Relaxed structures: CaSrTi2O6

In CaSrTi2O6, every Ti atom was replaced by Zr, Hf or Pb. Each began in the structure of CaSrTi2O6, and the atoms and the lattice relaxed within its symmetry.

CaSrZr2O6 (P4/mmm), unstable to distortion according to a learned potential, relaxed in PBEsol (GPAW):
{"group": "P4/mmm", "cell": {"a": 5.809, "c": 4.107}, "sites": [["Ca", "1a", 0, 0, 0], ["O", "2f", 0, 0.5, 0], ["O", "4k", 0.2487, 0.2487, 0.5], ["Sr", "1c", 0.5, 0.5, 0], ["Zr", "2e", 0, 0.5, 0.5]]}

CaSrHf2O6 (P4/mmm), unstable to distortion according to a learned potential, relaxed in PBEsol (GPAW):
{"group": "P4/mmm", "cell": {"a": 5.797, "c": 4.098}, "sites": [["Ca", "1a", 0, 0, 0], ["Hf", "2e", 0, 0.5, 0.5], ["O", "2f", 0, 0.5, 0], ["O", "4k", 0.2487, 0.2487, 0.5], ["Sr", "1c", 0.5, 0.5, 0]]}

CaSrPb2O6 (P4/mmm), unstable to distortion according to a learned potential, relaxed in PBEsol (GPAW):
{"group": "P4/mmm", "cell": {"a": 5.945, "c": 4.203}, "sites": [["Ca", "1a", 0, 0, 0], ["O", "2f", 0, 0.5, 0], ["O", "4k", 0.2473, 0.2473, 0.5], ["Pb", "2e", 0, 0.5, 0.5], ["Sr", "1c", 0.5, 0.5, 0]]}

CaSrPb2O6 (P4/mmm), held on the lattice of CaSrTi2O6, relaxed in PBEsol (GPAW):
{"group": "P4/mmm", "cell": {"a": 5.479, "c": 3.873}, "sites": [["Ca", "1a", 0, 0, 0], ["O", "2f", 0, 0.5, 0], ["O", "4k", 0.2443, 0.2443, 0.5], ["Pb", "2e", 0, 0.5, 0.5], ["Sr", "1c", 0.5, 0.5, 0]]}
